Relaxed structures: Ba2Sr2MoRuO8

Biaxial strain was applied to Ba2Sr2MoRuO8 in the (001) plane. Positive strain is tensile. Indices refer to the conventional cell of the ordered crystal (Amm2). On the tetragonal axes of the simpler crystal in which Mo and Ru aren't told apart, (001) is of the type {001}. The atoms and the rest of the lattice relaxed, so that the only stress is the imposed one.

Ba2Sr2MoRuO8 (Amm2), -2% biaxial strain in the (001) plane, relaxed in PBE:
{"group": "Amm2", "cell": {"a": 5.482, "b": 5.486, "c": 13.468}, "sites": [["Ba", "2a", 0, 0, 0.6492], ["Ba", "2b", 0.5, 0, 0.151], ["Mo", "2a", 0, 0, 0.9976], ["O", "2a", 0, 0, 0.1537], ["O", "2a", 0, 0, 0.8448], ["O", "2b", 0.5, 0, 0.3421], ["O", "2b", 0.5, 0, 0.6656], ["O", "8f", 0.2446, 0.2453, 0.9964], ["Ru", "2b", 0.5, 0, 0.4995], ["Sr", "2a", 0, 0, 0.357], ["Sr", "2b", 0.5, 0, 0.8538]]}

Ba2Sr2MoRuO8 (Amm2), -1% biaxial strain in the (001) plane, relaxed in PBE:
{"group": "Amm2", "cell": {"a": 5.538, "b": 5.542, "c": 13.374}, "sites": [["Ba", "2a", 0, 0, 0.6487], ["Ba", "2b", 0.5, 0, 0.1507], ["Mo", "2a", 0, 0, 0.9977], ["O", "2a", 0, 0, 0.1539], ["O", "2a", 0, 0, 0.8448], ["O", "2b", 0.5, 0, 0.3416], ["O", "2b", 0.5, 0, 0.6662], ["O", "8f", 0.244, 0.2449, 0.9964], ["Ru", "2b", 0.5, 0, 0.4996], ["Sr", "2a", 0, 0, 0.3573], ["Sr", "2b", 0.5, 0, 0.854]]}

Ba2Sr2MoRuO8 (Amm2), +1% biaxial strain in the (001) plane, relaxed in PBE:
{"group": "Amm2", "cell": {"a": 5.65, "b": 5.654, "c": 13.194}, "sites": [["Ba", "2a", 0, 0, 0.6476], ["Ba", "2b", 0.5, 0, 0.1499], ["Mo", "2a", 0, 0, 0.9978], ["O", "2a", 0, 0, 0.1541], ["O", "2a", 0, 0, 0.845], ["O", "2b", 0.5, 0, 0.3406], ["O", "2b", 0.5, 0, 0.6673], ["O", "8f", 0.2427, 0.2441, 0.9963], ["Ru", "2b", 0.5, 0, 0.4998], ["Sr", "2a", 0, 0, 0.3581], ["Sr", "2b", 0.5, 0, 0.8545]]}

Ba2Sr2MoRuO8 (Amm2), +2% biaxial strain in the (001) plane, relaxed in PBE:
{"group": "Amm2", "cell": {"a": 5.706, "b": 5.71, "c": 13.11}, "sites": [["Ba", "2a", 0, 0, 0.6469], ["Ba", "2b", 0.5, 0, 0.1495], ["Mo", "2a", 0, 0, 0.9979], ["O", "2a", 0, 0, 0.1542], ["O", "2a", 0, 0, 0.845], ["O", "2b", 0.5, 0, 0.3402], ["O", "2b", 0.5, 0, 0.6678], ["O", "8f", 0.242, 0.2437, 0.9963], ["Ru", "2b", 0.5, 0, 0.4999], ["Sr", "2a", 0, 0, 0.3585], ["Sr", "2b", 0.5, 0, 0.8549]]}

Ba2Sr2MoRuO8 (Amm2), +2% biaxial strain in the (001) plane, other dimensions held, relaxed in PBE:
{"group": "Amm2", "cell": {"a": 5.706, "b": 5.71, "c": 13.282}, "sites": [["Ba", "2a", 0, 0, 0.6472], ["Ba", "2b", 0.5, 0, 0.1497], ["Mo", "2a", 0, 0, 0.9977], ["O", "2a", 0, 0, 0.1523], ["O", "2a", 0, 0, 0.8458], ["O", "2b", 0.5, 0, 0.3408], ["O", "2b", 0.5, 0, 0.6671], ["O", "8f", 0.242, 0.2436, 0.9962], ["Ru", "2b", 0.5, 0, 0.4996], ["Sr", "2a", 0, 0, 0.3599], ["Sr", "2b", 0.5, 0, 0.8548]]}
